Relaxed structures: Pt2Se3Te

In Pt2Se3Te, every Pt atom was replaced by Zr or Sn. Each began in the structure of Pt2Se3Te, and the atoms and the lattice relaxed within its symmetry.

Pt2Se3Te (P3m1), relaxed in vdW-DF-cx (VASP):
{"group": "P3m1", "cell": {"a": 3.851, "c": 9.82}, "sites": [["Pt", "1b", "1/3", "2/3", 0.0102], ["Pt", "1b", "1/3", "2/3", 0.4946], ["Se", "1a", 0, 0, 0.3671], ["Se", "1c", "2/3", "1/3", 0.1418], ["Se", "1c", "2/3", "1/3", 0.6207], ["Te", "1a", 0, 0, 0.8656]]}

Pt2Se3Te (P3m1), relaxed in BEEF-vdW (VASP):
{"group": "P3m1", "cell": {"a": 3.875, "c": 10.916}, "sites": [["Pt", "1b", "1/3", "2/3", 0.0121], ["Pt", "1b", "1/3", "2/3", 0.4919], ["Se", "1a", 0, 0, 0.3748], ["Se", "1c", "2/3", "1/3", 0.1333], ["Se", "1c", "2/3", "1/3", 0.6086], ["Te", "1a", 0, 0, 0.8793]]}

Pt2Se3Te (P3m1), relaxed in rev-vdW-DF2 (CP2K):
{"group": "P3m1", "cell": {"a": 3.87, "c": 10.308}, "sites": [["Pt", "1b", "1/3", "2/3", 0.014], ["Pt", "1b", "1/3", "2/3", 0.4919], ["Se", "1a", 0, 0, 0.3681], ["Se", "1c", "2/3", "1/3", 0.1406], ["Se", "1c", "2/3", "1/3", 0.6146], ["Te", "1a", 0, 0, 0.8708]]}

Zr2Se3Te (P3m1), relaxed in r2SCAN+D3(BJ) (our DFT code):
{"group": "P3m1", "cell": {"a": 3.83, "c": 12.677}, "sites": [["Se", "1a", 0, 0, 0.3727], ["Se", "1c", "2/3", "1/3", 0.1332], ["Se", "1c", "2/3", "1/3", 0.617], ["Te", "1a", 0, 0, 0.8669], ["Zr", "1b", "1/3", "2/3", 0.0153], ["Zr", "1b", "1/3", "2/3", 0.4948]]}

Zr2Se3Te (P3m1), relaxed in rVV10 (our DFT code):
{"group": "P3m1", "cell": {"a": 3.863, "c": 12.703}, "sites": [["Se", "1a", 0, 0, 0.3703], ["Se", "1c", "2/3", "1/3", 0.1356], ["Se", "1c", "2/3", "1/3", 0.6194], ["Te", "1a", 0, 0, 0.8644], ["Zr", "1b", "1/3", "2/3", 0.0156], ["Zr", "1b", "1/3", "2/3", 0.4948]]}

Zr2Se3Te (P3m1), relaxed in vdW-DF-cx (VASP):
{"group": "P3m1", "cell": {"a": 3.764, "c": 12.538}, "sites": [["Se", "1a", 0, 0, 0.3687], ["Se", "1c", "2/3", "1/3", 0.1376], ["Se", "1c", "2/3", "1/3", 0.6226], ["Te", "1a", 0, 0, 0.861], ["Zr", "1b", "1/3", "2/3", 0.0147], ["Zr", "1b", "1/3", "2/3", 0.4955]]}

Zr2Se3Te (P3m1), relaxed in BEEF-vdW (VASP):
{"group": "P3m1", "cell": {"a": 3.856, "c": 13.557}, "sites": [["Se", "1a", 0, 0, 0.3806], ["Se", "1c", "2/3", "1/3", 0.1248], ["Se", "1c", "2/3", "1/3", 0.6123], ["Te", "1a", 0, 0, 0.8724], ["Zr", "1b", "1/3", "2/3", 0.0134], ["Zr", "1b", "1/3", "2/3", 0.4964]]}

Zr2Se3Te (P3m1), relaxed in r2SCAN+rVV10 (VASP):
{"group": "P3m1", "cell": {"a": 3.837, "c": 12.723}, "sites": [["Se", "1a", 0, 0, 0.3729], ["Se", "1c", "2/3", "1/3", 0.133], ["Se", "1c", "2/3", "1/3", 0.6167], ["Te", "1a", 0, 0, 0.8672], ["Zr", "1b", "1/3", "2/3", 0.0153], ["Zr", "1b", "1/3", "2/3", 0.4948]]}

Zr2Se3Te (P3m1), relaxed in HSE06+D3(BJ) (our DFT code):
{"group": "P3m1", "cell": {"a": 3.754, "c": 12.181}, "sites": [["Se", "1a", 0, 0, 0.3673], ["Se", "1c", "2/3", "1/3", 0.1388], ["Se", "1c", "2/3", "1/3", 0.6242], ["Te", "1a", 0, 0, 0.8598], ["Zr", "1b", "1/3", "2/3", 0.0143], ["Zr", "1b", "1/3", "2/3", 0.4956]]}

Zr2Se3Te (P3m1), relaxed in rev-vdW-DF2 (CP2K):
{"group": "P3m1", "cell": {"a": 3.816, "c": 12.755}, "sites": [["Se", "1a", 0, 0, 0.3706], ["Se", "1c", "2/3", "1/3", 0.1354], ["Se", "1c", "2/3", "1/3", 0.6184], ["Te", "1a", 0, 0, 0.8653], ["Zr", "1b", "1/3", "2/3", 0.0158], ["Zr", "1b", "1/3", "2/3", 0.4944]]}

Sn2Se3Te (P3m1), relaxed in r2SCAN+D3(BJ) (our DFT code):
{"group": "P3m1", "cell": {"a": 3.893, "c": 12.717}, "sites": [["Se", "1a", 0, 0, 0.3715], ["Se", "1c", "2/3", "1/3", 0.136], ["Se", "1c", "2/3", "1/3", 0.616], ["Sn", "1b", "1/3", "2/3", 0.0133], ["Sn", "1b", "1/3", "2/3", 0.4934], ["Te", "1a", 0, 0, 0.8698]]}

Sn2Se3Te (P3m1), relaxed in rVV10 (our DFT code):
{"group": "P3m1", "cell": {"a": 3.992, "c": 12.407}, "sites": [["Se", "1a", 0, 0, 0.3633], ["Se", "1c", "2/3", "1/3", 0.1449], ["Se", "1c", "2/3", "1/3", 0.6218], ["Sn", "1b", "1/3", "2/3", 0.016], ["Sn", "1b", "1/3", "2/3", 0.4921], ["Te", "1a", 0, 0, 0.8619]]}

Sn2Se3Te (P3m1), relaxed in vdW-DF-cx (VASP):
{"group": "P3m1", "cell": {"a": 3.88, "c": 12.426}, "sites": [["Se", "1a", 0, 0, 0.3655], ["Se", "1c", "2/3", "1/3", 0.1426], ["Se", "1c", "2/3", "1/3", 0.6217], ["Sn", "1b", "1/3", "2/3", 0.0148], ["Sn", "1b", "1/3", "2/3", 0.4932], ["Te", "1a", 0, 0, 0.8622]]}

Sn2Se3Te (P3m1), relaxed in BEEF-vdW (VASP):
{"group": "P3m1", "cell": {"a": 3.963, "c": 13.677}, "sites": [["Se", "1a", 0, 0, 0.3802], ["Se", "1c", "2/3", "1/3", 0.1272], ["Se", "1c", "2/3", "1/3", 0.6122], ["Sn", "1b", "1/3", "2/3", 0.011], ["Sn", "1b", "1/3", "2/3", 0.4959], ["Te", "1a", 0, 0, 0.8734]]}

Sn2Se3Te (P3m1), relaxed in r2SCAN+rVV10 (VASP):
{"group": "P3m1", "cell": {"a": 3.891, "c": 12.759}, "sites": [["Se", "1a", 0, 0, 0.3716], ["Se", "1c", "2/3", "1/3", 0.1361], ["Se", "1c", "2/3", "1/3", 0.6158], ["Sn", "1b", "1/3", "2/3", 0.0135], ["Sn", "1b", "1/3", "2/3", 0.4933], ["Te", "1a", 0, 0, 0.8698]]}

Sn2Se3Te (P3m1), relaxed in HSE06+D3(BJ) (our DFT code):
{"group": "P3m1", "cell": {"a": 3.851, "c": 12.106}, "sites": [["Se", "1a", 0, 0, 0.3672], ["Se", "1c", "2/3", "1/3", 0.1403], ["Se", "1c", "2/3", "1/3", 0.6219], ["Sn", "1b", "1/3", "2/3", 0.0123], ["Sn", "1b", "1/3", "2/3", 0.4941], ["Te", "1a", 0, 0, 0.8642]]}

Sn2Se3Te (P3m1), relaxed in rev-vdW-DF2 (CP2K):
{"group": "P3m1", "cell": {"a": 3.983, "c": 12.418}, "sites": [["Se", "1a", 0, 0, 0.3628], ["Se", "1c", "2/3", "1/3", 0.1454], ["Se", "1c", "2/3", "1/3", 0.6201], ["Sn", "1b", "1/3", "2/3", 0.0169], ["Sn", "1b", "1/3", "2/3", 0.491], ["Te", "1a", 0, 0, 0.8638]]}

Zr2Se3Te (P3m1), held on the lattice of Pt2Se3Te, relaxed in r2SCAN+D3(BJ) (our DFT code):
{"group": "P3m1", "cell": {"a": 3.82, "c": 10.293}, "sites": [["Se", "1a", 0, 0, 0.3583], ["Se", "1c", "2/3", "1/3", 0.1486], ["Se", "1c", "2/3", "1/3", 0.6329], ["Te", "1a", 0, 0, 0.8494], ["Zr", "1b", "1/3", "2/3", 0.0166], ["Zr", "1b", "1/3", "2/3", 0.4942]]}

Zr2Se3Te (P3m1), held on the lattice of Pt2Se3Te, relaxed in rVV10 (our DFT code):
{"group": "P3m1", "cell": {"a": 3.909, "c": 10.366}, "sites": [["Se", "1a", 0, 0, 0.3588], ["Se", "1c", "2/3", "1/3", 0.1479], ["Se", "1c", "2/3", "1/3", 0.6318], ["Te", "1a", 0, 0, 0.8502], ["Zr", "1b", "1/3", "2/3", 0.0174], ["Zr", "1b", "1/3", "2/3", 0.4938]]}

Zr2Se3Te (P3m1), held on the lattice of Pt2Se3Te, relaxed in vdW-DF-cx (VASP):
{"group": "P3m1", "cell": {"a": 3.851, "c": 9.817}, "sites": [["Se", "1a", 0, 0, 0.3567], ["Se", "1c", "2/3", "1/3", 0.1504], ["Se", "1c", "2/3", "1/3", 0.6339], ["Te", "1a", 0, 0, 0.8473], ["Zr", "1b", "1/3", "2/3", 0.0186], ["Zr", "1b", "1/3", "2/3", 0.493]]}

Zr2Se3Te (P3m1), held on the lattice of Pt2Se3Te, relaxed in BEEF-vdW (VASP):
{"group": "P3m1", "cell": {"a": 3.875, "c": 10.915}, "sites": [["Se", "1a", 0, 0, 0.361], ["Se", "1c", "2/3", "1/3", 0.1453], ["Se", "1c", "2/3", "1/3", 0.6303], ["Te", "1a", 0, 0, 0.8527], ["Zr", "1b", "1/3", "2/3", 0.016], ["Zr", "1b", "1/3", "2/3", 0.4947]]}

Zr2Se3Te (P3m1), held on the lattice of Pt2Se3Te, relaxed in r2SCAN+rVV10 (VASP):
{"group": "P3m1", "cell": {"a": 3.824, "c": 10.384}, "sites": [["Se", "1a", 0, 0, 0.3584], ["Se", "1c", "2/3", "1/3", 0.1485], ["Se", "1c", "2/3", "1/3", 0.6328], ["Te", "1a", 0, 0, 0.8496], ["Zr", "1b", "1/3", "2/3", 0.0165], ["Zr", "1b", "1/3", "2/3", 0.4942]]}

Zr2Se3Te (P3m1), held on the lattice of Pt2Se3Te, relaxed in HSE06+D3(BJ) (our DFT code):
{"group": "P3m1", "cell": {"a": 3.796, "c": 9.582}, "sites": [["Se", "1a", 0, 0, 0.3559], ["Se", "1c", "2/3", "1/3", 0.1514], ["Se", "1c", "2/3", "1/3", 0.6344], ["Te", "1a", 0, 0, 0.8466], ["Zr", "1b", "1/3", "2/3", 0.0186], ["Zr", "1b", "1/3", "2/3", 0.4931]]}

Zr2Se3Te (P3m1), held on the lattice of Pt2Se3Te, relaxed in rev-vdW-DF2 (CP2K):
{"group": "P3m1", "cell": {"a": 3.87, "c": 10.312}, "sites": [["Se", "1a", 0, 0, 0.358], ["Se", "1c", "2/3", "1/3", 0.1489], ["Se", "1c", "2/3", "1/3", 0.6321], ["Te", "1a", 0, 0, 0.8499], ["Zr", "1b", "1/3", "2/3", 0.0175], ["Zr", "1b", "1/3", "2/3", 0.4936]]}
